Relaxed structures: Ag

In pure Ag, one Ag atom in 27 was replaced by Li, Fe or Pd. All runs used one cell of 27 atoms, in which the atoms and the lattice relaxed.

Li substituting for Ag in Ag (Fm-3m), 1 in 27, relaxed in PBEsol (VASP):
{"group": "Fm-3m", "cell": {"a": 12.129}, "sites": [["Ag", "24e", 0, 0, 0.3329], ["Ag", "32f", 0.1668, 0.1668, 0.3332], ["Ag", "48h", 0, 0.1657, 0.1657], ["Li", "4a", 0, 0, 0]]}
